Crystal record: MgSbSe3 (R-3)

The starting structure is that of MgPSe3 (R-3), with P replaced by Sb.

PBE+D3(BJ): plane-wave DFT (VASP), gave the structure
PBE0@PBE: hybrid DFT (GPAW), at the PBE+D3(BJ) geometry
PET-OMAD-S+D3(BJ): machine-learned potential, relaxed for itself

Computing times, on virtual CPUs of a shared server
Method | k-points | One run
PBE+D3(BJ) (VASP) | 5×5×5 | not given
PBE0@PBE (GPAW) | 3×3×3 | 2.1 min on 4 CPUs
PET-OMAD-S+D3(BJ) | n/a | under 1 s on 1 CPU
One run is the wall time to compute the 10-atom cell from scratch, at fixed geometry with those k-points, plus any analysis of its bands, orbitals and charges, which differs between methods.

The PBE0@PBE k-mesh misses a band edge, which was reached by a step of 0.10 eV along the PBE+D3(BJ) bands.

Band gap (eV): PBE+D3(BJ) gives 0.85, PBE0@PBE gives 2.22
Formation energy (eV/atom): PBE+D3(BJ) gives −0.476, PET-OMAD-S+D3(BJ) gives −0.440
Volume per atom (Å³): PBE+D3(BJ) gives 25.76, PET-OMAD-S+D3(BJ) gives 24.03
Bulk modulus (GPa): PET-OMAD-S+D3(BJ) gives 37

In PBE+D3(BJ) the gap is indirect; the valence edge is mainly Se p; the conduction edge is mainly Se p and Sb s.

At 0 K, PET-OMAD-S+D3(BJ) finds no imaginary vibration in a supercell of 80 atoms.

The crystal is trigonal (R-3). Its primitive cell in JSON:
{"lattice_angstrom": [[3.3227, 1.9183, 6.7365], [-3.3227, 1.9183, 6.7365], [0.0, -3.8367, 6.7365]], "species": ["Mg", "Mg", "Se", "Se", "Se", "Se", "Se", "Se", "Sb", "Sb"], "fractional": [[0.1647, 0.1647, 0.1647], [0.8353, 0.8353, 0.8353], [0.4173, 0.7812, 0.0349], [0.0349, 0.4173, 0.7812], [0.7812, 0.0349, 0.4173], [0.5827, 0.2188, 0.9651], [0.9651, 0.5827, 0.2188], [0.2188, 0.9651, 0.5827], [0.4316, 0.4316, 0.4316], [0.5684, 0.5684, 0.5684]]}